Ag2MnFeO3 (P212121)

The starting structure is that of Na2Mn2O3 (P212121), with the Mn on one of its sites replaced by Fe, and Na replaced by Ag.

VASP relaxed the atoms and the lattice in PBE+U, with PBE PAW potentials (O, Mn_pv, Fe_pv, Ag), a 520 eV cutoff, Gaussian smearing of 0.05 eV, U = 3.9 eV on Mn d, U = 5.3 eV on Fe d and 4×4×2 k-points along the computed cell's own vectors. r2SCAN was run once at that geometry, with no U, from the same starting spins. The spins are collinear and spin–orbit coupling is left out, so no moment has an orbital part. An atom's moment is the part within a sphere round it, so the atoms' moments needn't add up to the cell's. In a test, such moments on V to Ni lay typically 0.2 to 0.4 μB from measured ordered moments. In a test, a search of spin orders like the one below ended with antiparallel spins for three in four known antiferromagnets, and with parallel ones for seven in eight ferromagnets.

Computing times, on virtual CPUs of a shared Intel Xeon server
Method | k-points | Work | Runs | Total CPU time
PBE+U (VASP) | 4×4×2 | 1 cell of 28 atoms, relaxed | 8 | 33 h
r2SCAN (VASP) | 4×4×2 | 1 cell of 28 atoms, fixed geometry | 1 | 5 h
A total includes any relaxation, mostly from another method's geometry, and further runs for band edges, spin states, other properties or references, whose cells and meshes can differ.

The atoms moved far, or the cell changed much in shape, as it relaxed. So its bonds may not be those of the starting structure. The PBE+U formation energy is against the pure elements, each relaxed by the same method but with no U on Mn or Fe. It includes the fitted corrections of Wang et al. (2021) that the Materials Project uses: −0.687 eV for each O, −1.668 eV for each Mn and −2.256 eV for each Fe. In a test on known compounds, such values lay typically 0.05 eV per atom from measured enthalpies, and over 0.18 in one case of ten. It doesn't show whether the crystal is stable against other compounds.

The crystal is orthorhombic, P212121 (No. 19), with a = 6.425 Å, b = 6.648 Å, c = 10.181 Å. These and the sites are of the conventional cell, and the computed one has 28 atoms.

Element | Site | Position | Spin moment in PBE+U (μB) | Spin moment in r2SCAN (μB)
O | 4a | 0.4003, 0.1606, 0.3979 | −0.01 | −0.04
O | 4a | 0.2896, 0.2175, 0.0610 | −0.02 | −0.08
O | 4a | 0.0489, 0.5050, 0.3035 | 0.02 | 0.03
Mn | 4a | 0.1682, 0.2149, 0.2592 | 4.55 | 4.42
Fe | 4a | 0.5027, 0.4145, 0.0010 | −3.69 | −3.62
Ag | 4a | 0.0330, 0.0528, 0.5581 | 0.00 | 0.01
Ag | 4a | 0.6807, 0.1285, 0.2812 | 0.00 | 0.01

Property | Method and value
Net spin moment of the 28-atom cell | PBE+U gives 4.00 μB, r2SCAN gives 3.54 μB
Formation energy | PBE+U gives −1.038 eV/atom
Volume | PBE+U gives 15.53 Å³ per atom

In PBE+U the state given has antiparallel spins that don't cancel, and a gap at the computed k-points. Its spins started with sizes of 5 μB on Mn and 5 μB on Fe. The crystal was first relaxed from a start with parallel spins, and two other patterns of signs were then tried at that geometry. The lower lay 17 meV per atom of Fe or Mn below the first state, so it was relaxed in its turn and is the one given. The first had parallel spins, with a net moment of 36.00 μB for this cell. An order that wasn't tried may lie lower. The relaxation kept the symmetry of the atoms and their starting spins. Any distortions of under 0.02 Å were then averaged out.